Relaxed structures: Y2PtAl

Films of Y2PtAl with (110) faces were cut to different thicknesses. Each has the bulk's composition, and bare surfaces. The in-plane lattice was held at the bulk's, and all atoms relaxed.

Y2PtAl (P4/mmm), relaxed in r2SCAN+D3(BJ)+SOC:
{"group": "P4/mmm", "cell": {"a": 3.563, "c": 6.888}, "sites": [["Al", "1d", 0.5, 0.5, 0.5], ["Pt", "1c", 0.5, 0.5, 0], ["Y", "2g", 0, 0, 0.2365]]}

The (110) surface of Y2PtAl (P4/mmm), 5.0 Å film, relaxed in r2SCAN:
8
Lattice="6.962 0 0 0 5.06 0 0 0 15.5056" pbc="T T F"
Al 3.481 0 6.394
Y 1.686 2.53 6.482
Y 5.276 2.53 6.482
Pt 0 0 6.792
Pt 0 2.53 8.714
Y 1.686 0 9.024
Y 5.276 0 9.024
Al 3.481 2.53 9.111

The (110) surface of Y2PtAl (P4/mmm), 5.0 Å film, relaxed in PBEsol:
8
Lattice="6.8807 0 0 0 5.0114 0 0 0 15.5056" pbc="T T F"
Al 3.44 0 6.484
Y 1.653 2.506 6.471
Y 5.228 2.506 6.471
Pt 0 0 6.81
Pt 0 2.506 8.696
Y 1.653 0 9.035
Y 5.228 0 9.035
Al 3.44 2.506 9.022

The (110) surface of Y2PtAl (P4/mmm), 5.0 Å film, relaxed in r2SCAN+D3(BJ)+SOC:
8
Lattice="6.8874 0 0 0 5.0384 0 0 0 15.5056" pbc="T T F"
Al 3.444 0 6.392
Y 1.667 2.519 6.468
Y 5.221 2.519 6.468
Pt 0 0 6.787
Pt 0 2.519 8.718
Y 1.667 0 9.037
Y 5.221 0 9.037
Al 3.444 2.519 9.113

The (110) surface of Y2PtAl (P4/mmm), 7.5 Å film, relaxed in r2SCAN:
12
Lattice="6.962 0 0 0 5.06 0 0 0 18.0112" pbc="T T F"
Al 3.481 0 6.394
Y 1.652 2.53 6.466
Y 5.31 2.53 6.466
Pt 0 0 6.717
Y 1.647 0 9.006
Y 5.315 0 9.006
Pt 0 2.53 9.006
Al 3.481 2.53 9.006
Pt 0 0 11.294
Y 1.652 2.53 11.545
Y 5.31 2.53 11.545
Al 3.481 0 11.617

The (110) surface of Y2PtAl (P4/mmm), 7.5 Å film, relaxed in PBEsol:
12
Lattice="6.8807 0 0 0 5.0114 0 0 0 18.0112" pbc="T T F"
Al 3.44 0 6.424
Y 1.633 2.506 6.486
Y 5.248 2.506 6.486
Pt 0 0 6.738
Y 1.636 0 9.006
Y 5.244 0 9.006
Pt 0 2.506 9.006
Al 3.44 2.506 9.006
Pt 0 0 11.274
Y 1.633 2.506 11.525
Y 5.248 2.506 11.525
Al 3.44 0 11.588

The (110) surface of Y2PtAl (P4/mmm), 7.5 Å film, relaxed in r2SCAN+D3(BJ)+SOC:
12
Lattice="6.8874 0 0 0 5.0384 0 0 0 18.0112" pbc="T T F"
Al 3.444 0 6.383
Y 1.637 2.519 6.459
Y 5.25 2.519 6.459
Pt 0 0 6.709
Y 1.637 0 9.006
Y 5.25 0 9.006
Pt 0 2.519 9.006
Al 3.444 2.519 9.006
Pt 0 0 11.303
Al 3.444 0 11.628
Y 1.637 2.519 11.552
Y 5.25 2.519 11.552

The (110) surface of Y2PtAl (P4/mmm), 10.0 Å film, relaxed in r2SCAN:
16
Lattice="6.962 0 0 0 5.06 0 0 0 20.5168" pbc="T T F"
Al 3.481 0 6.423
Y 1.654 2.53 6.457
Y 5.308 2.53 6.457
Pt 0 0 6.724
Pt 0 2.53 8.898
Y 1.644 0 9.013
Y 5.318 0 9.013
Al 3.481 2.53 8.955
Y 1.644 2.53 11.504
Y 5.318 2.53 11.504
Pt 0 0 11.619
Al 3.481 0 11.562
Pt 0 2.53 13.793
Y 1.654 0 14.06
Y 5.308 0 14.06
Al 3.481 2.53 14.094

The (110) surface of Y2PtAl (P4/mmm), 10.0 Å film, relaxed in PBEsol:
16
Lattice="6.8807 0 0 0 5.0114 0 0 0 20.5168" pbc="T T F"
Al 3.44 0 6.492
Y 1.63 2.506 6.479
Y 5.251 2.506 6.479
Pt 0 0 6.761
Pt 0 2.506 8.89
Al 3.44 2.506 8.946
Y 1.629 0 9.037
Y 5.252 0 9.037
Y 1.629 2.506 11.48
Y 5.252 2.506 11.48
Pt 0 0 11.627
Al 3.44 0 11.571
Pt 0 2.506 13.756
Y 1.63 0 14.038
Y 5.251 0 14.038
Al 3.44 2.506 14.025

The (110) surface of Y2PtAl (P4/mmm), 10.0 Å film, relaxed in r2SCAN+D3(BJ)+SOC:
16
Lattice="6.8874 0 0 0 5.0384 0 0 0 20.5168" pbc="T T F"
Al 3.444 0 6.427
Y 1.638 2.519 6.448
Y 5.25 2.519 6.448
Pt 0 0 6.725
Pt 0 2.519 8.893
Al 3.444 2.519 8.948
Y 1.632 0 9.022
Y 5.256 0 9.022
Y 1.632 2.519 11.495
Y 5.256 2.519 11.495
Pt 0 0 11.624
Al 3.444 0 11.568
Pt 0 2.519 13.791
Y 1.638 0 14.069
Y 5.25 0 14.069
Al 3.444 2.519 14.089

The (110) surface of Y2PtAl (P4/mmm), 12.5 Å film, relaxed in r2SCAN:
20
Lattice="6.962 0 0 0 5.06 0 0 0 23.0224" pbc="T T F"
Al 3.481 0 6.373
Y 1.663 2.53 6.439
Y 5.299 2.53 6.439
Pt 0 0 6.715
Pt 0 2.53 8.89
Y 1.647 0 9.005
Y 5.315 0 9.005
Al 3.481 2.53 8.967
Pt 0 0 11.511
Al 3.481 0 11.511
Y 1.651 2.53 11.511
Y 5.311 2.53 11.511
Y 1.647 0 14.018
Y 5.315 0 14.018
Pt 0 2.53 14.132
Al 3.481 2.53 14.055
Pt 0 0 16.307
Al 3.481 0 16.649
Y 1.663 2.53 16.584
Y 5.299 2.53 16.584

The (110) surface of Y2PtAl (P4/mmm), 12.5 Å film, relaxed in PBEsol:
20
Lattice="6.8807 0 0 0 5.0114 0 0 0 23.0224" pbc="T T F"
Al 3.44 0 6.448
Y 1.638 2.506 6.474
Y 5.242 2.506 6.474
Pt 0 0 6.757
Pt 0 2.506 8.898
Y 1.631 0 9.032
Y 5.25 0 9.032
Al 3.44 2.506 8.975
Pt 0 0 11.511
Al 3.44 0 11.511
Y 1.636 2.506 11.511
Y 5.245 2.506 11.511
Y 1.631 0 13.991
Y 5.25 0 13.991
Al 3.44 2.506 14.047
Pt 0 2.506 14.124
Pt 0 0 16.265
Y 1.638 2.506 16.548
Y 5.242 2.506 16.548
Al 3.44 0 16.575

The (110) surface of Y2PtAl (P4/mmm), 12.5 Å film, relaxed in r2SCAN+D3(BJ)+SOC:
20
Lattice="6.8874 0 0 0 5.0384 0 0 0 23.0224" pbc="T T F"
Al 3.444 0 6.379
Y 1.647 2.519 6.437
Y 5.241 2.519 6.437
Pt 0 0 6.717
Pt 0 2.519 8.892
Y 1.634 0 9.012
Y 5.253 0 9.012
Al 3.444 2.519 8.97
Pt 0 0 11.511
Al 3.444 0 11.511
Y 1.637 2.519 11.511
Y 5.25 2.519 11.511
Y 1.634 0 14.011
Y 5.253 0 14.011
Pt 0 2.519 14.13
Al 3.444 2.519 14.052
Pt 0 0 16.305
Al 3.444 0 16.643
Y 1.647 2.519 16.586
Y 5.241 2.519 16.586
